Relaxed structures: Sr2CdO3

Films of Sr2CdO3 were cut with (10-10) or (11-20) faces. Each has the bulk's composition, and bare surfaces. Indices refer to the conventional cell of the ordered crystal (P-3m1). On the cubic axes of the simpler crystal in which Sr and Cd aren't told apart, (10-10) is of the type {211} and (11-20) is of the type {110}. The in-plane lattice was held at the bulk's, and all atoms relaxed.

Sr2CdO3 (P-3m1), relaxed in HSE06:
{"group": "P-3m1", "cell": {"a": 3.557, "c": 8.513}, "sites": [["Cd", "1a", 0, 0, 0], ["O", "1b", 0, 0, 0.5], ["O", "2d", "1/3", "2/3", 0.8482], ["Sr", "2d", "1/3", "2/3", 0.3225]]}

Sr2CdO3 (P-3m1), relaxed in r2SCAN:
{"group": "P-3m1", "cell": {"a": 3.564, "c": 8.499}, "sites": [["Cd", "1a", 0, 0, 0], ["O", "1b", 0, 0, 0.5], ["O", "2d", "1/3", "2/3", 0.8487], ["Sr", "2d", "1/3", "2/3", 0.3219]]}

Sr2CdO3 (P-3m1), relaxed in r2SCAN+D4:
{"group": "P-3m1", "cell": {"a": 3.556, "c": 8.477}, "sites": [["Cd", "1a", 0, 0, 0], ["O", "1b", 0, 0, 0.5], ["O", "2d", "1/3", "2/3", 0.8487], ["Sr", "2d", "1/3", "2/3", 0.3219]]}

The (10-10) surface of Sr2CdO3 (P-3m1), 12.3 Å film, relaxed in HSE06:
24
Lattice="3.5567 0 0 0 8.5126 0 0 0 24.2694" pbc="T T F"
O 0 8.398 6.473
Sr 0 2.255 6.657
O 1.778 3.685 7.428
Cd 1.778 8.275 7.683
Sr 0 5.452 8.246
O 0 1.243 8.939
O 1.778 6.788 9.281
Sr 1.778 2.682 9.734
O 0 4.24 10.554
Cd 0 8.494 10.672
Sr 1.778 5.721 11.453
O 1.778 1.28 11.832
O 0 7.232 12.438
Sr 0 2.791 12.816
Cd 1.778 0.019 13.597
O 1.778 4.272 13.715
Sr 0 5.831 14.536
O 0 1.724 14.988
O 1.778 7.27 15.33
Sr 1.778 3.061 16.023
Cd 0 0.237 16.586
O 0 4.828 16.841
Sr 1.778 6.258 17.612
O 1.778 0.115 17.796

The (10-10) surface of Sr2CdO3 (P-3m1), 12.3 Å film, relaxed in PBEsol:
24
Lattice="3.5487 0 0 0 8.413 0 0 0 24.2694" pbc="T T F"
O 0 8.242 6.509
Sr 0 2.238 6.671
O 1.774 3.663 7.444
Cd 1.774 8.232 7.735
Sr 0 5.456 8.247
O 0 1.251 8.92
O 1.774 6.747 9.341
Sr 1.774 2.675 9.731
O 0 4.214 10.557
Cd 0 8.385 10.668
Sr 1.774 5.67 11.48
O 1.774 1.261 11.796
O 0 7.152 12.473
Sr 0 2.743 12.79
Cd 1.774 0.028 13.602
O 1.774 4.199 13.713
Sr 0 5.738 14.538
O 0 1.666 14.929
O 1.774 7.162 15.349
Sr 1.774 2.957 16.022
Cd 0 0.181 16.534
O 0 4.75 16.826
Sr 1.774 6.175 17.598
O 1.774 0.171 17.76

The (10-10) surface of Sr2CdO3 (P-3m1), 12.3 Å film, relaxed in r2SCAN:
24
Lattice="3.5645 0 0 0 8.4989 0 0 0 24.2694" pbc="T T F"
O 0 8.346 6.491
Sr 0 2.27 6.638
O 1.782 3.72 7.414
Cd 1.782 8.332 7.721
Sr 0 5.519 8.225
O 0 1.271 8.908
O 1.782 6.842 9.334
Sr 1.782 2.714 9.719
O 0 4.264 10.549
Cd 0 8.474 10.66
Sr 1.782 5.73 11.482
O 1.782 1.267 11.788
O 0 7.232 12.481
Sr 0 2.769 12.788
Cd 1.782 0.025 13.61
O 1.782 4.235 13.721
Sr 0 5.785 14.551
O 0 1.656 14.936
O 1.782 7.228 15.361
Sr 1.782 2.98 16.045
Cd 0 0.167 16.548
O 0 4.779 16.856
Sr 1.782 6.228 17.631
O 1.782 0.153 17.779

The (10-10) surface of Sr2CdO3 (P-3m1), 12.3 Å film, relaxed in r2SCAN+D4:
24
Lattice="3.5558 0 0 0 8.4769 0 0 0 24.2694" pbc="T T F"
O 0 8.325 6.502
Sr 0 2.275 6.643
O 1.778 3.726 7.421
Cd 1.778 8.327 7.739
Sr 0 5.522 8.229
O 0 1.278 8.909
O 1.778 6.841 9.353
Sr 1.778 2.717 9.722
O 0 4.26 10.554
Cd 0 8.452 10.661
Sr 1.778 5.72 11.49
O 1.778 1.262 11.779
O 0 7.215 12.491
Sr 0 2.757 12.779
Cd 1.778 0.025 13.608
O 1.778 4.217 13.716
Sr 0 5.76 14.548
O 0 1.636 14.917
O 1.778 7.199 15.361
Sr 1.778 2.955 16.041
Cd 0 0.15 16.53
O 0 4.751 16.848
Sr 1.778 6.202 17.627
O 1.778 0.152 17.767

The (11-20) surface of Sr2CdO3 (P-3m1), 10.6 Å film, relaxed in HSE06:
36
Lattice="8.5126 0 0 0 6.1604 0 0 0 21.8724" pbc="T T F"
Sr 5.791 1.106 6.423
Sr 2.722 5.055 6.423
O 1.13 1.227 6.645
O 4.256 3.08 6.553
O 7.382 4.933 6.645
Cd 0 3.08 6.856
O 4.256 0 7.945
Cd 0 0 8.164
Sr 2.789 2.049 8.167
O 7.054 1.964 8.223
Sr 5.723 4.112 8.167
O 1.459 4.196 8.223
Sr 5.756 1.015 10.045
Sr 2.757 5.145 10.045
O 1.289 1.09 10.081
O 4.256 3.08 10.113
O 7.224 5.071 10.081
Cd 0 3.08 10.194
Cd 0 0 11.679
O 4.256 0 11.759
O 7.224 1.99 11.792
Sr 2.757 2.065 11.828
Sr 5.756 4.095 11.828
O 1.289 4.17 11.792
O 1.459 1.116 13.65
O 7.054 5.045 13.65
Sr 5.723 1.031 13.706
Cd 0 3.08 13.708
Sr 2.789 5.129 13.706
O 4.256 3.08 13.927
Cd 0 0 15.016
O 7.382 1.853 15.227
O 1.13 4.307 15.227
O 4.256 0 15.319
Sr 2.722 1.974 15.449
Sr 5.791 4.186 15.449

The (11-20) surface of Sr2CdO3 (P-3m1), 10.6 Å film, relaxed in PBEsol:
36
Lattice="8.413 0 0 0 6.1466 0 0 0 21.8724" pbc="T T F"
Sr 5.751 1.097 6.443
Sr 2.663 5.05 6.443
O 1.105 1.211 6.648
O 4.207 3.073 6.582
O 7.308 4.935 6.648
Cd 0 3.073 6.849
O 4.207 0 7.956
Cd 0 0 8.214
Sr 2.755 2.04 8.179
Sr 5.658 4.107 8.179
O 6.975 1.976 8.251
O 1.438 4.171 8.251
Sr 5.697 1.015 10.056
O 1.274 1.074 10.075
O 4.207 3.073 10.116
Sr 2.716 5.132 10.056
O 7.139 5.072 10.075
Cd 0 3.073 10.152
Cd 0 0 11.72
O 4.207 0 11.757
O 7.139 1.999 11.797
Sr 2.716 2.059 11.817
O 1.274 4.147 11.797
Sr 5.697 4.088 11.817
O 1.438 1.097 13.621
O 6.975 5.049 13.621
Sr 5.658 1.033 13.694
Cd 0 3.073 13.659
Sr 2.755 5.113 13.694
O 4.207 3.073 13.916
Cd 0 0 15.024
O 7.308 1.862 15.225
O 1.105 4.284 15.225
O 4.207 0 15.29
Sr 2.663 1.977 15.429
Sr 5.751 4.17 15.429

The (11-20) surface of Sr2CdO3 (P-3m1), 10.6 Å film, relaxed in r2SCAN:
36
Lattice="8.4989 0 0 0 6.174 0 0 0 21.8724" pbc="T T F"
Sr 5.821 1.086 6.42
Sr 2.678 5.088 6.42
O 4.249 3.087 6.546
O 1.118 1.212 6.644
O 7.381 4.962 6.644
Cd 0 3.087 6.845
O 4.249 0 7.955
Cd 0 0 8.218
O 7.058 1.984 8.243
Sr 2.791 2.055 8.163
Sr 5.708 4.119 8.163
O 1.441 4.19 8.243
Sr 5.75 1.015 10.049
Sr 2.749 5.159 10.049
O 1.283 1.079 10.073
O 4.249 3.087 10.105
O 7.216 5.095 10.073
Cd 0 3.087 10.152
Cd 0 0 11.72
O 4.249 0 11.768
O 7.216 2.008 11.799
Sr 2.749 2.072 11.824
Sr 5.75 4.102 11.824
O 1.283 4.166 11.799
O 1.441 1.103 13.629
O 7.058 5.071 13.629
Sr 5.708 1.032 13.709
Cd 0 3.087 13.654
Sr 2.791 5.142 13.709
O 4.249 3.087 13.917
Cd 0 0 15.027
O 7.381 1.875 15.228
O 1.118 4.299 15.228
O 4.249 0 15.327
Sr 2.678 2.001 15.453
Sr 5.821 4.173 15.453

The (11-20) surface of Sr2CdO3 (P-3m1), 10.6 Å film, relaxed in r2SCAN+D4:
36
Lattice="8.4769 0 0 0 6.1588 0 0 0 21.8724" pbc="T T F"
Sr 5.812 1.077 6.425
Sr 2.665 5.082 6.425
O 4.238 3.079 6.55
O 1.116 1.205 6.649
O 7.361 4.954 6.649
Cd 0 3.079 6.85
O 4.238 0 7.965
Cd 0 0 8.232
Sr 2.785 2.051 8.168
Sr 5.692 4.108 8.168
O 7.043 1.98 8.251
O 1.434 4.179 8.251
Sr 5.734 1.011 10.05
O 1.28 1.077 10.074
Cd 0 3.079 10.148
O 4.238 3.079 10.104
Sr 2.743 5.148 10.05
O 7.197 5.082 10.074
Cd 0 0 11.724
O 4.238 0 11.768
O 7.197 2.003 11.799
Sr 2.743 2.069 11.822
Sr 5.734 4.09 11.822
O 1.28 4.156 11.799
O 1.434 1.1 13.621
Cd 0 3.079 13.64
O 7.043 5.059 13.621
Sr 5.692 1.028 13.704
Sr 2.785 5.131 13.704
O 4.238 3.079 13.908
Cd 0 0 15.023
O 7.361 1.875 15.223
O 1.116 4.284 15.223
O 4.238 0 15.323
Sr 2.665 2.003 15.448
Sr 5.812 4.156 15.448
